Sn5GeSiC3 (Cm)

Sn5GeSiC3 was built from Sn5GeSi4 (Imm2; itself made from Si by substitution) by replacing 75% of the Si by C in an ordered pattern.

Method
We optimised the atoms and lattice with plane-wave r2SCAN in our DFT code, keeping the symmetry. For comparison we relaxed it with the hybrid HSE06 (our DFT code), PBEsol (our DFT code) and the machine-learned potential PET-MAD-S 1.6.

Computing times, on virtual CPUs of a shared AMD EPYC server
Method | k-points | One run
r2SCAN (our DFT code) | 7×7×7 | 3.1 min on 1 CPU
PBEsol (our DFT code) | 7×7×7 | 2 min on 1 CPU
LAK (VASP) | 7×7×7 | not given
HISS (our DFT code) | 7×7×7 | 1.8 min on 8 CPUs
HSE06 (our DFT code) | 7×7×7 | 1.8 min on 8 CPUs
PET-MAD-S 1.6 | n/a | under 1 s on 1 CPU
One run is the wall time to compute the 10-atom cell from scratch, at fixed geometry with those k-points, plus any analysis of its bands, orbitals and charges, which differs between methods.

The formation energy's elemental references include diamond-cubic C. HSE06 tends to make a metal's bands too wide and its moments too large, so a GGA is often nearer to measurement. The density of states is a broadened average over interpolated bands, and can be 20% or more from the value at the Fermi level itself.

Structure
Monoclinic, Cm (No. 8), with a = 19.717 Å, b = 3.833 Å, c = 5.568 Å, β = 106.0°
Si 2a (0.2903, 0, 0.034)
C 2a (0.7005, 0, 0.437), 2a (0.0977, 0, 0.835), 2a (0.9049, 0, 0.657)
Ge 2a (0.0000, 0, 0.584)
Sn 2a (0.8043, 0, 0.341), 2a (0.1842, 0, 0.641), 2a (0.6160, 0, 0.073), 2a (0.5056, 0, 0.287), 2a (0.3966, 0, 0.861)

Properties
Property | Method and value
Formation energy (eV/atom) | r2SCAN gives 0.680, HSE06 gives 0.738, PBEsol gives 0.680, PET-MAD-S 1.6 gives 0.684
Volume per atom (Å³) | r2SCAN gives 20.22, HSE06 gives 19.99, PBEsol gives 19.94, PET-MAD-S 1.6 gives 19.98
Bulk modulus (GPa) | PET-MAD-S 1.6 gives 88
Density of states within 0.4 eV of E_F (states/eV per atom) | r2SCAN gives 0.09, HSE06 gives 0.06, PBEsol gives 0.13

It has no band gap in r2SCAN. It has none in HISS or HSE06 either.

Stability
At 0 K, r2SCAN finds no imaginary vibration at the zone centre. In r2SCAN it is unstable against its elements.